Relaxed structures: Ti3Ir

In Ti3Ir, one Ti atom in 24 was replaced by Li, Co or Pd. All runs used one cell of 32 atoms, in which the atoms and the lattice relaxed.

Li substituting for Ti in Ti3Ir (Pm-3n), 1 in 24, relaxed in r2SCAN:
{"group": "I-4m2", "cell": {"a": 9.973, "c": 9.974}, "sites": [["Ir", "8i", 0, 0.2508, 0.876], ["Ir", "8i", 0, 0.2512, 0.3763], ["Li", "2d", 0, 0.5, 0.75], ["Ti", "2a", 0, 0, 0], ["Ti", "2b", 0, 0, 0.5], ["Ti", "2c", 0, 0.5, 0.25], ["Ti", "4e", 0, 0, 0.2493], ["Ti", "4f", 0, 0.5, 0.5051], ["Ti", "16j", 0.125, 0.2544, 0.1233], ["Ti", "16j", 0.1259, 0.2486, 0.6264]]}

Li substituting for Ti in Ti3Ir (Pm-3n), 1 in 24, relaxed in PBEsol:
{"group": "I-4m2", "cell": {"a": 9.883, "c": 9.913}, "sites": [["Ir", "8i", 0, 0.2509, 0.3759], ["Ir", "8i", 0, 0.2509, 0.8762], ["Li", "2d", 0, 0.5, 0.75], ["Ti", "2a", 0, 0, 0], ["Ti", "2b", 0, 0, 0.5], ["Ti", "2c", 0, 0.5, 0.25], ["Ti", "4e", 0, 0, 0.2494], ["Ti", "4f", 0, 0.5, 0.5048], ["Ti", "16j", 0.1252, 0.2533, 0.1238], ["Ti", "16j", 0.1255, 0.249, 0.626]]}

Li substituting for Ti in Ti3Ir (Pm-3n), 1 in 24, relaxed in HSEsol:
{"group": "I-4m2", "cell": {"a": 9.87, "c": 9.874}, "sites": [["Ir", "8i", 0, 0.2505, 0.8757], ["Ir", "8i", 0, 0.2518, 0.377], ["Li", "2d", 0, 0.5, 0.75], ["Ti", "2a", 0, 0, 0], ["Ti", "2b", 0, 0, 0.5], ["Ti", "2c", 0, 0.5, 0.25], ["Ti", "4e", 0, 0, 0.2502], ["Ti", "4f", 0, 0.5, 0.5053], ["Ti", "16j", 0.1248, 0.2561, 0.123], ["Ti", "16j", 0.1263, 0.249, 0.6263]]}

Co substituting for Ti in Ti3Ir (Pm-3n), 1 in 24, relaxed in r2SCAN:
{"group": "I-4m2", "cell": {"a": 9.959, "c": 9.921}, "sites": [["Co", "2d", 0, 0.5, 0.75], ["Ir", "8i", 0, 0.2507, 0.8743], ["Ir", "8i", 0, 0.2516, 0.3762], ["Ti", "2a", 0, 0, 0], ["Ti", "2b", 0, 0, 0.5], ["Ti", "2c", 0, 0.5, 0.25], ["Ti", "4e", 0, 0, 0.2485], ["Ti", "4f", 0, 0.5, 0.5134], ["Ti", "16j", 0.1245, 0.2529, 0.6265], ["Ti", "16j", 0.1253, 0.2526, 0.1235]]}

Co substituting for Ti in Ti3Ir (Pm-3n), 1 in 24, relaxed in PBEsol:
{"group": "I-4m2", "cell": {"a": 9.866, "c": 9.872}, "sites": [["Co", "2d", 0, 0.5, 0.75], ["Ir", "8i", 0, 0.2513, 0.3756], ["Ir", "8i", 0, 0.2513, 0.8746], ["Ti", "2a", 0, 0, 0], ["Ti", "2b", 0, 0, 0.5], ["Ti", "2c", 0, 0.5, 0.25], ["Ti", "4e", 0, 0, 0.2487], ["Ti", "4f", 0, 0.5, 0.5123], ["Ti", "16j", 0.124, 0.2527, 0.6261], ["Ti", "16j", 0.1255, 0.2516, 0.1238]]}

Co substituting for Ti in Ti3Ir (Pm-3n), 1 in 24, relaxed in HSE06:
{"group": "I-4m2", "cell": {"a": 10.056, "c": 9.692}, "sites": [["Co", "2d", 0, 0.5, 0.75], ["Ir", "8i", 0, 0.2491, 0.8712], ["Ir", "8i", 0, 0.2539, 0.3792], ["Ti", "2a", 0, 0, 0], ["Ti", "2b", 0, 0, 0.5], ["Ti", "2c", 0, 0.5, 0.25], ["Ti", "4e", 0, 0, 0.2483], ["Ti", "4f", 0, 0.5, 0.5173], ["Ti", "16j", 0.1245, 0.2587, 0.1223], ["Ti", "16j", 0.1279, 0.2538, 0.6277]]}

Co substituting for Ti in Ti3Ir (Pm-3n), 1 in 24, relaxed in HSEsol:
{"group": "I-4m2", "cell": {"a": 9.972, "c": 9.621}, "sites": [["Co", "2d", 0, 0.5, 0.75], ["Ir", "8i", 0, 0.2503, 0.8722], ["Ir", "8i", 0, 0.2528, 0.3781], ["Ti", "2a", 0, 0, 0], ["Ti", "2b", 0, 0, 0.5], ["Ti", "2c", 0, 0.5, 0.25], ["Ti", "4e", 0, 0, 0.2461], ["Ti", "4f", 0, 0.5, 0.5169], ["Ti", "16j", 0.1249, 0.2572, 0.1223], ["Ti", "16j", 0.127, 0.2533, 0.6275]]}

Pd substituting for Ti in Ti3Ir (Pm-3n), 1 in 24, relaxed in r2SCAN:
{"group": "I-4m2", "cell": {"a": 9.943, "c": 10.047}, "sites": [["Ir", "8i", 0, 0.2472, 0.877], ["Ir", "8i", 0, 0.251, 0.3762], ["Pd", "2d", 0, 0.5, 0.75], ["Ti", "2a", 0, 0, 0], ["Ti", "2b", 0, 0, 0.5], ["Ti", "2c", 0, 0.5, 0.25], ["Ti", "4e", 0, 0, 0.2496], ["Ti", "4f", 0, 0.5, 0.5041], ["Ti", "16j", 0.1249, 0.2511, 0.6257], ["Ti", "16j", 0.1253, 0.2522, 0.1239]]}

Pd substituting for Ti in Ti3Ir (Pm-3n), 1 in 24, relaxed in PBEsol:
{"group": "I-4m2", "cell": {"a": 9.862, "c": 9.974}, "sites": [["Ir", "8i", 0, 0.248, 0.8771], ["Ir", "8i", 0, 0.2507, 0.3756], ["Pd", "2d", 0, 0.5, 0.75], ["Ti", "2a", 0, 0, 0], ["Ti", "2b", 0, 0, 0.5], ["Ti", "2c", 0, 0.5, 0.25], ["Ti", "4e", 0, 0, 0.2498], ["Ti", "4f", 0, 0.5, 0.503], ["Ti", "16j", 0.1245, 0.2514, 0.6253], ["Ti", "16j", 0.1255, 0.2512, 0.1242]]}

Pd substituting for Ti in Ti3Ir (Pm-3n), 1 in 24, relaxed in HSE06:
{"group": "I-4m2", "cell": {"a": 9.874, "c": 10.111}, "sites": [["Ir", "8i", 0, 0.2452, 0.8765], ["Ir", "8i", 0, 0.2514, 0.3771], ["Pd", "2d", 0, 0.5, 0.75], ["Ti", "2a", 0, 0, 0], ["Ti", "2b", 0, 0, 0.5], ["Ti", "2c", 0, 0.5, 0.25], ["Ti", "4e", 0, 0, 0.2505], ["Ti", "4f", 0, 0.5, 0.5052], ["Ti", "16j", 0.1248, 0.2515, 0.6259], ["Ti", "16j", 0.125, 0.2547, 0.1236]]}

Pd substituting for Ti in Ti3Ir (Pm-3n), 1 in 24, relaxed in HSEsol:
{"group": "I-4m2", "cell": {"a": 9.804, "c": 10.013}, "sites": [["Ir", "8i", 0, 0.2464, 0.8767], ["Ir", "8i", 0, 0.2512, 0.3766], ["Pd", "2d", 0, 0.5, 0.75], ["Ti", "2a", 0, 0, 0], ["Ti", "2b", 0, 0, 0.5], ["Ti", "2c", 0, 0.5, 0.25], ["Ti", "4e", 0, 0, 0.2498], ["Ti", "4f", 0, 0.5, 0.5049], ["Ti", "16j", 0.1246, 0.251, 0.6257], ["Ti", "16j", 0.1252, 0.2535, 0.1236]]}
